Trigonal SrPb2As2 from first principles

This crystal was modelled from SrCa2As2 (P-3m1) by replacing Ca by Pb.

How was it computed?
Structure relaxed by r2SCAN in our DFT code. Also run on that structure: RPA@r2SCAN (VASP). Relaxed separately: PBEsol (our DFT code).

Computing times, on virtual CPUs of a shared AMD EPYC server
Method | k-points | One run
r2SCAN (our DFT code) | 9×9×5 | 59 s on 1 CPU
r2SCAN (VASP) | 9×9×5 | not given
PBEsol (our DFT code) | 9×9×5 | 29 s on 1 CPU
r2SCAN+D3(BJ) (VASP) | 9×9×5 | not given
HSE06 (VASP) | 5×5×3 | not given
PBE0 (VASP) | 5×5×3 | not given
RPA@r2SCAN (VASP) | n/a | not given
One run is the wall time to compute the 5-atom cell from scratch, at fixed geometry with those k-points, plus any analysis of its bands, orbitals and charges, which differs between methods. Semilocal runs correct the energies, forces and stresses of PBE0 (VASP) for a coarse k-mesh, and a single run's time leaves them out. The RPA's time for a cell covers about twenty starts of its program, on the primitive cell and several k-meshes, which count as one run.

Spin-orbit coupling is left out of the properties listed below, though the crystal holds Pb. The RPA's numerical error is about 5 meV per atom in a crystal with a clear gap and 15 in one without, or at times three times that, so it doesn't resolve smaller differences.

Where are the atoms?
The crystal is trigonal (P-3m1). Its primitive cell in POSCAR format:
SrPb2As2
1.0
5.1383 0 0
-2.5691 4.4499 0
0 0 6.8245
Pb As Sr
2 2 1
Direct
0.3333 0.6667 0.3379
0.6667 0.3333 0.6621
0.3333 0.6667 0.7646
0.6667 0.3333 0.2354
0 0 0

What does the calculation predict?
Property | r2SCAN | PBEsol | RPA@r2SCAN
Band gap (eV) | 0.39 | 0.08 | n/a
Formation energy (eV/atom) | −0.507 | −0.379 | −0.409
Volume per atom (Å³) | 31.21 | 29.92 | n/a
Bulk modulus (GPa) | 39 | 41 | n/a
Harmonic-mean electron mass (m_e) | 0.294 | n/a | n/a

In r2SCAN the gap is indirect; the valence edge is mainly As p and Pb s. PBE0 typically makes a semiconductor's gap 0.5 eV too wide. The hybrid PBE0 in the program VASP disagrees on the band gap, giving 1.10 eV. The machine-learned potential SevenNet-0 has no result, as its cell changes shape by over a third as it relaxes. The cohesive energies that follow leave out zero-point motion and spin-orbit coupling. Auxiliary-field quantum Monte Carlo (AFQMC, in our DFT code with VASP) gives a cohesive energy of 3.17 ± 0.15 eV/atom at the r2SCAN geometry, while PBEsol gives 3.44, r2SCAN gives 3.13, Hartree-Fock gives 1.20 and the RPA on Hartree-Fock's orbitals gives 2.75.

What is known of its stability?
At 0 K, PBEsol finds no imaginary vibration at the zone centre.